Computed properties of BaSnO2Te (P4/mmm)

BaSnO2Te was modelled from BaSnO2S (P4/mmm; itself made from BaSnO3 by substitution) by replacing S by Te.

PBE: plane-wave DFT (our DFT code), gave the structure
MACE-MPA-0: machine-learned potential, relaxed for itself
r2SCAN+D3(BJ): meta-GGA DFT (our DFT code), relaxed for itself
PBE+D3(BJ): plane-wave DFT (VASP), relaxed for itself

Computing times, on virtual CPUs of a shared Intel Xeon (Granite Rapids) server
Method | k-points | One run
PBE (our DFT code) | 9×9×8 | 13 s on 1 CPU
PBE+D3(BJ) (VASP) | 9×9×8 | not given
r2SCAN+D3(BJ) (our DFT code) | 9×9×8 | 72 s on 1 CPU
MACE-MPA-0 | n/a | 2.8 s on 1 CPU
One run is the wall time to compute the 5-atom cell from scratch, at fixed geometry with those k-points, plus any analysis of its bands, orbitals and charges, which differs between methods.

A machine-learned potential finds that this structure, once disturbed, distorts and gains at least 470 meV per atom. The density of states is a broadened average over interpolated bands, and can be 20% or more from the value at the Fermi level itself.

Formation energy (eV/atom): PBE gives −1.090, MACE-MPA-0 gives −1.189, r2SCAN+D3(BJ) gives −1.276, PBE+D3(BJ) gives −1.169
Volume per atom (Å³): PBE gives 22.93, MACE-MPA-0 gives 23.69, r2SCAN+D3(BJ) gives 21.78, PBE+D3(BJ) gives 22.35
Bulk modulus (GPa): PBE gives 60, MACE-MPA-0 gives 60
Density of states at E_F (states/eV per atom): PBE gives 0.35, r2SCAN+D3(BJ) gives 0.23, PBE+D3(BJ) gives 0.34
Shear modulus (GPa): PBE gives 31, MACE-MPA-0 gives 23
Debye temperature from elasticity (K): PBE gives 263, MACE-MPA-0 gives 230
Highest phonon at Γ (cm⁻¹): PBE gives 212, MACE-MPA-0 gives 218

It has no band gap in PBE, and the states at the Fermi level are mainly O p.

At 0 K, PBE finds it unstable, with imaginary vibration at the zone centre (down to 126i cm⁻¹).

Tetragonal, P4/mmm (No. 123), with a = 4.497 Å, c = 5.669 Å
O 2f (0, 1/2, 0)
Te 1b (0, 0, 1/2)
Sn 1a (0, 0, 0)
Ba 1d (1/2, 1/2, 1/2)